Relaxed structures: BiSeBr

In BiSeBr, every Bi atom was replaced by In or Sb. Each began in the structure of BiSeBr, and the atoms and the lattice relaxed within its symmetry.

InSeBr (Pnma), unstable to distortion according to a learned potential, relaxed in PBE+D3(BJ) (VASP):
{"group": "Pnma", "cell": {"a": 9.911, "b": 3.841, "c": 9.797}, "sites": [["Br", "4c", 0.0167, 0.25, 0.6673], ["In", "4c", 0.0562, 0.75, 0.8645], ["Se", "4c", 0.1822, 0.25, 0.0086]]}
